Relaxed structures: InLi3O2

In InLi3O2, every O atom was replaced by S or Se. Each began in the structure of InLi3O2, and the atoms and the lattice relaxed within its symmetry.

InLi3O2 (Cmme), unstable to distortion according to a learned potential, relaxed in revPBE+D3(BJ) (CP2K):
{"group": "Cmme", "cell": {"a": 5.921, "b": 7.454, "c": 7.559}, "sites": [["In", "4c", 0, 0, 0], ["Li", "4d", 0, 0, 0.5], ["Li", "8n", 0.2273, 0.25, 0.6704], ["O", "4g", 0, 0.25, 0.4569], ["O", "4g", 0, 0.25, 0.8352]]}

InLi3S2 (Cmme), unstable to distortion according to a learned potential, relaxed in revPBE+D3(BJ) (CP2K):
{"group": "Cmme", "cell": {"a": 7.278, "b": 8.913, "c": 9.936}, "sites": [["In", "4c", 0, 0, 0], ["Li", "4d", 0, 0, 0.5], ["Li", "8n", 0.2092, 0.25, 0.6529], ["S", "4g", 0, 0.25, 0.4462], ["S", "4g", 0, 0.25, 0.8202]]}

InLi3Se2 (Cmme), unstable to distortion according to a learned potential, relaxed in revPBE+D3(BJ) (CP2K):
{"group": "Cmme", "cell": {"a": 7.496, "b": 9.351, "c": 10.135}, "sites": [["In", "4c", 0, 0, 0], ["Li", "4d", 0, 0, 0.5], ["Li", "8n", 0.2022, 0.25, 0.6535], ["Se", "4g", 0, 0.25, 0.4398], ["Se", "4g", 0, 0.25, 0.8318]]}
